Relaxed structures: Pb2HfTiO6

In Pb2HfTiO6, every Pb atom was replaced by Sr or Sn. Each began in the structure of Pb2HfTiO6, and the atoms and the lattice relaxed within its symmetry.

Sn2HfTiO6 (Amm2), held on the lattice of Pb2HfTiO6, relaxed in PBEsol (VASP):
{"group": "Amm2", "cell": {"a": 7.922, "b": 5.733, "c": 5.874}, "sites": [["Hf", "2a", 0, 0, 0.5084], ["O", "4c", 0.2609, 0, 0.4529], ["O", "4d", 0, 0.2302, 0.2215], ["O", "4e", 0.5, 0.241, 0.2084], ["Sn", "4c", 0.2586, 0, 0.0794], ["Ti", "2b", 0.5, 0, 0.527]]}
